Relaxed structures: Sc2Ge2Te5

One point defect at a time was put into Sc2Ge2Te5: Ge vacancy; Sc-on-Ge antisite; Ge-on-Te antisite (next to 6 Ge). The perfect cell has 36 atoms. Its lattice was held, and the atoms relaxed.

A neutral Ge vacancy in Sc2Ge2Te5 (P-3m1), 36-atom cell, relaxed in rev-vdW-DF2 (VASP):
{"group": "P3m1", "cell": {"a": 8.339, "c": 17.058}, "sites": [["Ge", "1c", "2/3", "1/3", 0.0843], ["Ge", "3d", 0.0054, 0.5027, 0.8984], ["Ge", "3d", 0.1641, 0.3282, 0.1013], ["Sc", "1b", "1/3", "2/3", 0.3138], ["Sc", "1b", "1/3", "2/3", 0.6873], ["Sc", "3d", 0.332, 0.166, 0.6868], ["Sc", "3d", 0.3365, 0.1682, 0.3169], ["Te", "1a", 0, 0, 0.2071], ["Te", "1a", 0, 0, 0.5962], ["Te", "1b", "1/3", "2/3", 0.0011], ["Te", "1c", "2/3", "1/3", 0.4081], ["Te", "1c", "2/3", "1/3", 0.7945], ["Te", "3d", 0.1669, 0.3337, 0.405], ["Te", "3d", 0.1688, 0.3375, 0.7937], ["Te", "3d", 0.3254, 0.1627, 0.9983], ["Te", "3d", 0.5011, 0.0022, 0.2064], ["Te", "3d", 0.5017, 0.0034, 0.596]]}

A neutral Sc-on-Ge antisite in Sc2Ge2Te5 (P-3m1), 36-atom cell, spin-polarized, relaxed in rev-vdW-DF2 (VASP):
{"group": "P3m1", "cell": {"a": 8.339, "c": 17.058}, "sites": [["Ge", "1c", "2/3", "1/3", 0.1003], ["Ge", "3d", 0.1677, 0.3355, 0.1038], ["Ge", "3d", 0.5015, 0.003, 0.9008], ["Sc", "1a", 0, 0, 0.8848], ["Sc", "1b", "1/3", "2/3", 0.3162], ["Sc", "1b", "1/3", "2/3", 0.6834], ["Sc", "3d", 0.3321, 0.1661, 0.6842], ["Sc", "3d", 0.3328, 0.1664, 0.3176], ["Te", "1a", 0, 0, 0.2058], ["Te", "1a", 0, 0, 0.5945], ["Te", "1b", "1/3", "2/3", 0.0013], ["Te", "1c", "2/3", "1/3", 0.4059], ["Te", "1c", "2/3", "1/3", 0.7951], ["Te", "3d", 0.1674, 0.3349, 0.4056], ["Te", "3d", 0.1685, 0.337, 0.7948], ["Te", "3d", 0.3228, 0.1614, 0.9972], ["Te", "3d", 0.5004, 0.0008, 0.5954], ["Te", "3d", 0.5016, 0.0032, 0.2049]]}

A neutral Ge-on-Te antisite (next to 6 Ge) in Sc2Ge2Te5 (P-3m1), 36-atom cell, relaxed in rev-vdW-DF2 (VASP):
{"group": "P-3m1", "cell": {"a": 8.339, "c": 17.058}, "sites": [["Ge", "1a", 0, 0, 0], ["Ge", "2d", "1/3", "2/3", 0.1024], ["Ge", "6i", 0.1531, 0.3062, 0.909], ["Sc", "2c", 0, 0, 0.3168], ["Sc", "6i", 0.0081, 0.504, 0.6866], ["Te", "2d", "1/3", "2/3", 0.3991], ["Te", "2d", "1/3", "2/3", 0.7949], ["Te", "3e", 0, 0.5, 0], ["Te", "6i", 0.1655, 0.331, 0.2053], ["Te", "6i", 0.1665, 0.3331, 0.5942]]}
